Crystal record: BaSrPdO3 (Imm2)

This crystal was built from BaSrCuO3 (Imm2; itself made from Sr2CuO3 by substitution) by replacing Cu by Pd.

How was it computed?
VASP relaxed the cell in PBEsol, with PBE PAW potentials (O, Sr_sv, Pd, Ba_sv), a 520 eV cutoff, Gaussian smearing of 0.1 eV. That geometry also served for r2SCAN (Quantum ESPRESSO). A copy was also relaxed with the machine-learned potential CHGNet 0.3.0.

Computing times, on virtual CPUs of a shared server
Method | k-points | One run
PBEsol (VASP) | 10×10×10 | not given
r2SCAN (Quantum ESPRESSO) | 10×10×10 | 15 min on 12 CPUs
CHGNet 0.3.0 | n/a | under 1 s on 1 CPU
One run is the wall time to compute the 6-atom cell from scratch, at fixed geometry with those k-points, plus any analysis of its bands, orbitals and charges, which differs between methods.

What does the calculation predict?
Band gap (eV): PBEsol gives 0.34, r2SCAN gives 0.67
Formation energy (eV/atom): PBEsol gives −2.085
Volume per atom (Å³): PBEsol gives 16.09, CHGNet 0.3.0 gives 16.99
Harmonic-mean electron mass (m_e): PBEsol gives 0.442
Harmonic-mean hole mass (m_e): PBEsol gives 2.10

In PBEsol the gap is indirect; the valence edge is mainly Pd d and O p.

What is known of its stability?
At 0 K, CHGNet 0.3.0 finds a vibration that is very soft or unstable.

Where are the atoms?
The crystal is orthorhombic (Imm2). Its primitive cell in fractional coordinates:
a, b, c = 3.703, 4.015, 7.044 Å; α, β, γ = 106.56°, 105.24°, 90°
O 0.0142 0.0142 0.0285
O 0.8378 0.3378 0.6756
O 0.1533 0.6533 0.3066
Pd 0.9971 0.4971 0.9941
Sr 0.6451 0.1451 0.2902
Ba 0.3525 0.8525 0.705

Ba has 7 O at 2.59 to 2.80 Å; Sr has 7 O at 2.50 to 2.73 Å; Pd has 4 O at 2.02 to 2.07 Å.